TiAgAl2 (R3m)

This crystal was derived from TiCuAl2 (R3m; itself made from Al by substitution) by replacing Cu by Ag.

Method
VASP relaxed the cell in PBE, with PBE PAW potentials (Al, Ti_sv, Ag), a 500 eV cutoff, Gaussian smearing of 0.1 eV. A copy was also relaxed with the machine-learned potential PET-OMat-S.

Computing times, on virtual CPUs of a shared server
Method | k-points | One run
PBE (VASP) | 14×14×14 | 2.1 min on 1 CPU
r2SCAN (VASP) | 14×14×14 | 4.6 min on 6 CPUs
PET-OMat-S | n/a | under 1 s on 1 CPU
One run is the wall time to compute the 4-atom cell from scratch, at fixed geometry with those k-points, plus any analysis of its bands, orbitals and charges, which differs between methods.

The plasma energy is the unscreened one, from the bands' slopes on the Fermi surface, which was sampled on a fine grid of its own, and not on the k-mesh. It is not the plasmon's energy, which is shifted by transitions between bands. Among metals that have been measured, Drude fits to optical data mostly come within 10% of such values for simple and noble metals. They are up to about 40% lower for transition metals and their compounds, and lower still for strongly correlated ones. The mean over directions is a root mean square, and can be far from the value in any one direction: here the values in the basal plane and along c differ by a factor of up to 2.0. The product ρλ of resistivity and mean free path follows from the Fermi surface alone, which was sampled on a fine grid of its own, and not on the k-mesh. It assumes one mean free path λ for all electrons, and gives neither ρ nor λ by itself. The smaller it is, the less resistivity a thin film's or wire's surfaces add. As a guide to real films it is rough: among metals that have been measured, fits to resistivity against thickness match it for some, and are larger for most, at times tenfold. The mean over directions is a harmonic one, and can be far from the value in any one direction: here the values in the basal plane and along c differ by a factor of up to 2.6.

Structure
The crystal is trigonal (R3m). Its primitive cell in POSCAR format:
TiAgAl2
1.0
2.8874 0 0
-1.4437 -2.5006 0
0 1.667 -9.3088
Al Ti Ag
2 1 1
Direct
0.7499 0.4998 0.2497
0.5001 0.0001 0.5002
0.0019 0.0039 0.0058
0.2481 0.4962 0.7443

Properties
Formation energy (eV/atom): PBE gives −0.070, PET-OMat-S gives −0.070
Volume per atom (Å³): PBE gives 16.80, PET-OMat-S gives 16.83
Drude plasma energy (mean over directions), in eV: PBE gives 3.58
Resistivity times mean free path, ρλ (mean over directions), in 10⁻¹⁶ Ω m²: PBE gives 17.3

It has no band gap in PBE.

Stability
At 0 K, PET-OMat-S finds no imaginary vibration in a supercell of 64 atoms.